Relaxed structures: LaTlSeTe

Films of LaTlSeTe with (11-20) faces were cut to different thicknesses. Each has the bulk's composition, and bare surfaces. The in-plane lattice was held at the bulk's, and all atoms relaxed.

The (11-20) surface of LaTlSeTe (R3m), 4.5 Å film, relaxed in HSE06:
8
Lattice="8.3585 0.0304 0 -2.4865 7.449 0 0 0 15.2333" pbc="T T F"
Te 1.699 1.695 6.345
Tl -1.224 3.763 6.593
Se 4.165 5.796 6.663
La 1.81 7.457 7.01
La 3.054 3.733 8.224
Tl 0.02 0.039 8.641
Se 5.408 2.071 8.57
Te 0.455 5.419 8.888

The (11-20) surface of LaTlSeTe (R3m), 4.5 Å film, relaxed in PBEsol:
8
Lattice="8.1428 -0.0006 0 -2.4496 7.3384 0 0 0 15.2333" pbc="T T F"
Te 1.614 1.708 6.396
Tl -1.226 3.721 6.595
Se 4.082 5.638 6.705
La 1.745 7.321 6.904
La 2.97 3.651 8.329
Se 5.307 1.968 8.529
Tl -0.001 0.051 8.639
Te 0.389 5.377 8.837

The (11-20) surface of LaTlSeTe (R3m), 4.5 Å film, relaxed in r2SCAN:
8
Lattice="8.3209 0.0119 0 -2.4919 7.4651 0 0 0 15.2333" pbc="T T F"
Te 1.674 1.699 6.358
Tl -1.243 3.792 6.578
Se 4.158 5.78 6.694
La 1.79 7.452 6.966
La 3.036 3.719 8.267
Se 5.404 2.048 8.539
Tl 0.003 0.06 8.655
Te 0.428 5.432 8.875

The (11-20) surface of LaTlSeTe (R3m), 6.7 Å film, relaxed in HSE06:
12
Lattice="8.3585 0.0304 0 -2.4865 7.449 0 0 0 17.4667" pbc="T T F"
Te 1.829 1.965 6.351
Tl -0.911 3.427 6.424
Se 3.928 5.757 6.593
La 4.269 0.076 6.694
Se 5.374 1.834 8.733
La 3.089 3.907 8.733
Te 0.275 5.619 8.733
Tl 5.715 7.454 8.733
La 4.269 0.076 10.772
Se 3.928 5.757 10.874
Tl -0.911 3.427 11.043
Te 1.829 1.965 11.116

The (11-20) surface of LaTlSeTe (R3m), 6.7 Å film, relaxed in PBEsol:
12
Lattice="8.1428 -0.0006 0 -2.4496 7.3384 0 0 0 17.4667" pbc="T T F"
Te 1.732 1.89 6.427
Tl -1.008 3.42 6.561
Se 3.872 5.624 6.619
La 4.195 0.058 6.673
Tl 8.042 0.011 8.733
Se 5.282 1.784 8.733
La 2.999 3.814 8.733
Te 0.236 5.551 8.733
La 4.195 0.058 10.794
Se 3.872 5.624 10.848
Tl -1.008 3.42 10.905
Te 1.732 1.89 11.04

The (11-20) surface of LaTlSeTe (R3m), 6.7 Å film, relaxed in r2SCAN:
12
Lattice="8.3209 0.0119 0 -2.4919 7.4651 0 0 0 17.4667" pbc="T T F"
Te 1.809 1.959 6.355
Tl -0.961 3.428 6.473
Se 3.924 5.763 6.6
La 4.258 0.064 6.67
Tl 8.186 0.011 8.733
Se 5.363 1.827 8.733
La 3.076 3.902 8.733
Te 0.25 5.618 8.733
La 4.258 0.064 10.797
Se 3.924 5.763 10.867
Tl -0.961 3.428 10.994
Te 1.809 1.959 11.111

The (11-20) surface of LaTlSeTe (R3m), 8.9 Å film, relaxed in HSE06:
16
Lattice="8.3585 0.0304 0 -2.4865 7.449 0 0 0 19.7" pbc="T T F"
Te 1.767 1.891 6.343
Tl -1.055 3.582 6.616
Se 4.018 5.726 6.557
La 4.299 0.067 6.763
La 3.1 3.829 8.518
Tl 5.851 7.472 8.459
Se 5.362 1.806 8.742
Te 0.403 5.631 8.741
Te 1.646 1.907 10.959
Se 4.119 5.531 10.958
La 4.343 0.104 11.182
Tl 7.095 3.748 11.241
La 3.055 3.791 12.937
Se 5.261 2.001 13.143
Tl -2.298 7.307 13.084
Te 0.524 5.616 13.357

The (11-20) surface of LaTlSeTe (R3m), 8.9 Å film, relaxed in PBEsol:
16
Lattice="8.1428 -0.0006 0 -2.4496 7.3384 0 0 0 19.7" pbc="T T F"
Te 1.678 1.838 6.434
Se 3.965 5.604 6.616
La 4.214 0.047 6.739
Tl -1.143 3.557 6.707
Tl 8.122 0.004 8.54
La 3.014 3.743 8.569
Se 5.264 1.748 8.746
Te 0.359 5.556 8.748
Te 1.584 1.887 10.952
Se 4.039 5.417 10.954
La 4.239 0.074 11.131
Tl 6.897 3.674 11.16
La 2.99 3.716 12.961
Tl -2.368 7.226 12.993
Se 5.19 1.935 13.084
Te 0.453 5.507 13.266

The (11-20) surface of LaTlSeTe (R3m), 8.9 Å film, relaxed in r2SCAN:
16
Lattice="8.3209 0.0119 0 -2.4919 7.4651 0 0 0 19.7" pbc="T T F"
Te 1.749 1.883 6.346
Tl -1.11 3.592 6.641
Se 4.019 5.721 6.572
La 4.298 0.059 6.722
Tl 8.299 0.017 8.491
La 3.077 3.819 8.527
Se 5.347 1.796 8.737
Te 0.384 5.643 8.719
Te 1.63 1.91 10.981
Se 4.101 5.528 10.963
La 4.323 0.086 11.173
Tl 7.053 3.749 11.209
La 3.052 3.792 12.978
Se 5.265 1.989 13.128
Tl -2.356 7.324 13.059
Te 0.503 5.615 13.354

The (11-20) surface of LaTlSeTe (R3m), 11.2 Å film, relaxed in HSE06:
20
Lattice="8.3585 0.0304 0 -2.4865 7.449 0 0 0 21.9334" pbc="T T F"
Te 1.776 1.901 6.327
Tl -0.985 3.531 6.48
Se 3.989 5.747 6.576
La 4.298 0.069 6.698
Tl 8.334 0.051 8.556
La 3.09 3.842 8.609
Se 5.382 1.808 8.706
Te 0.357 5.636 8.691
La 4.343 0.071 10.967
Te 1.749 1.978 10.967
Tl -1.197 3.645 10.967
Se 4.021 5.505 10.967
Se 5.382 1.808 13.227
Te 0.357 5.636 13.243
La 3.09 3.842 13.324
Tl 8.334 0.051 13.377
La 4.298 0.069 15.235
Se 3.989 5.747 15.357
Tl -0.985 3.531 15.454
Te 1.776 1.901 15.606

The (11-20) surface of LaTlSeTe (R3m), 11.2 Å film, relaxed in PBEsol:
20
Lattice="8.1428 -0.0006 0 -2.4496 7.3384 0 0 0 21.9334" pbc="T T F"
Te 1.679 1.844 6.43
Tl -1.091 3.521 6.627
Se 3.929 5.63 6.641
La 4.197 0.046 6.701
Tl 8.119 0.027 8.637
La 3.006 3.755 8.647
Se 5.286 1.761 8.714
Te 0.316 5.557 8.741
La 4.275 0.054 10.967
Te 1.689 1.912 10.967
Tl 6.934 3.601 10.967
Se 3.972 5.394 10.967
Se 5.286 1.761 13.219
Te 0.316 5.557 13.192
Tl 8.119 0.027 13.297
La 3.006 3.755 13.286
La 4.197 0.046 15.232
Tl -1.091 3.521 15.306
Se 3.929 5.63 15.292
Te 1.679 1.844 15.503

The (11-20) surface of LaTlSeTe (R3m), 11.2 Å film, relaxed in r2SCAN:
20
Lattice="8.3209 0.0119 0 -2.4919 7.4651 0 0 0 21.9334" pbc="T T F"
Te 1.755 1.894 6.329
Tl -1.038 3.532 6.523
Se 3.988 5.754 6.581
La 4.288 0.061 6.661
Tl 8.295 0.04 8.585
La 3.076 3.837 8.601
Se 5.369 1.799 8.699
Te 0.338 5.641 8.679
La 4.329 0.057 10.967
Te 1.74 1.977 10.967
Tl 7.095 3.672 10.967
Se 4.013 5.508 10.967
Se 5.369 1.799 13.234
Tl 8.295 0.04 13.348
La 3.076 3.837 13.332
Te 0.338 5.641 13.255
La 4.288 0.061 15.272
Tl -1.038 3.532 15.411
Se 3.988 5.754 15.352
Te 1.755 1.894 15.604
